Tetragonal HfZrSi2Se8 from first principles

HfZrSi2Se8 was derived from ZrSiO4 (I41/amd) by replacing 50% of the Zr by Hf in an ordered pattern, then replacing O by Se.

We optimised the atoms and lattice with plane-wave PBEsol in our DFT code, keeping the symmetry. We then ran the hybrid PBE0 (VASP) on the result. For comparison we relaxed it with the machine-learned potential MACE-MPA-0.

Computing times, on virtual CPUs of a shared Intel Xeon (Granite Rapids) server
Method | k-points | One run
PBEsol (our DFT code) | 5×5×5 | 3.3 min on 1 CPU
r2SCAN (VASP) | 5×5×5 | not given
PBE0 (VASP) | 3×3×3 | not given
MACE-MPA-0 | n/a | under 1 s on 1 CPU
One run is the wall time to compute the 12-atom cell from scratch, at fixed geometry with those k-points, plus any analysis of its bands, orbitals and charges, which differs between methods.

A machine-learned potential finds that this structure, once disturbed, distorts and gains at least 15 meV per atom. The PBE0 k-mesh misses a band edge, which was reached by a step of 0.17 eV along the PBEsol bands.

The crystal is tetragonal (I-4m2). Its primitive cell in POSCAR format:
HfZrSi2Se8
1.0
4.3114 4.3114 -3.9117
-4.3114 -4.3114 -3.9117
-4.3114 4.3114 3.9117
Se Si Hf Zr
8 2 1 1
Direct
0.5253 0.7086 0.8167
0.9575 0.2731 0.3157
0.9575 0.6418 0.6843
0.8919 0.7086 0.1833
0.2914 0.4747 0.1833
0.7269 0.0425 0.6843
0.3582 0.0425 0.3157
0.2914 0.1081 0.8167
0.5 0.5 0
0.75 0.25 0.5
0 0 0
0.25 0.75 0.5

Property | PBEsol | PBE0 | MACE-MPA-0
Band gap (eV) | 0.69 | 2.23 | n/a
Formation energy (eV/atom) | −0.746 | n/a | −0.701
Volume per atom (Å³) | 24.24 | n/a | 26.05
Bulk modulus (GPa) | n/a | n/a | 50

In PBEsol the gap is indirect; the valence edge is mainly Se p; the conduction edge is mainly Se p and Si s.

At 0 K, PBEsol finds it unstable, with imaginary vibration at the zone centre (down to 42i cm⁻¹).